Monoclinic Ca2Ir2Al3 from first principles

The starting structure is a calculated one from the Alexandria database (agm002327370).

The geometry is from r2SCAN (our DFT code, 500 eV cutoff) under symmetry constraints. Values from PBEsol (our DFT code) and the machine-learned potential PET-MAD-S 1.6 follow a separate relaxation.

Computing times, on virtual CPUs of a shared AMD EPYC server
Method | k-points | One run
r2SCAN (our DFT code) | 11×11×6 | 2.2 min on 1 CPU
r2SCAN (VASP) | 11×11×6 | not given
PBEsol (our DFT code) | 11×11×6 | 69 s on 1 CPU
r2SCAN+rVV10 (our DFT code) | 11×11×6 | 69 s on 1 CPU
OFR2 (VASP) | 11×11×6 | not given
HSE06 (our DFT code) | 10×10×6 | 55 s on 8 CPUs
PET-MAD-S 1.6 | n/a | under 1 s on 1 CPU
One run is the wall time to compute the 7-atom cell from scratch, at fixed geometry with those k-points, plus any analysis of its bands, orbitals and charges, which differs between methods.

The density of states is a broadened average over interpolated bands, and can be 20% or more from the value at the Fermi level itself.

The crystal is monoclinic (C2/m). Its primitive cell in extended XYZ format, in Å:
7
Lattice="5.3842 -2.0145 -0.0089 5.3842 2.0145 -0.0089 -3.361 0 6.4305" pbc="T T T"
Al 0 0 0
Al 0.191 0 2.807
Al 7.217 0 3.605
Ca 3.081 0 1.451
Ca 4.326 0 4.962
Ir 1.355 0 5.079
Ir 6.052 0 1.333

Formation energy (eV/atom): r2SCAN gives −0.771, PBEsol gives −0.667, PET-MAD-S 1.6 gives −0.782
Volume per atom (Å³): r2SCAN gives 19.91, PBEsol gives 19.47, PET-MAD-S 1.6 gives 19.90
Bulk modulus (GPa): PBEsol gives 82, PET-MAD-S 1.6 gives 81
Density of states at E_F (states/eV per atom): r2SCAN gives 0.43, PBEsol gives 0.46
Shear modulus (GPa): PBEsol gives 45, PET-MAD-S 1.6 gives 48
Debye temperature from elasticity (K): PBEsol gives 320, PET-MAD-S 1.6 gives 332
Highest phonon at Γ (cm⁻¹): PBEsol gives 373, PET-MAD-S 1.6 gives 368

It has no band gap in r2SCAN. It has none in HSE06 either.

At 0 K, PBEsol finds no imaginary vibration at the zone centre.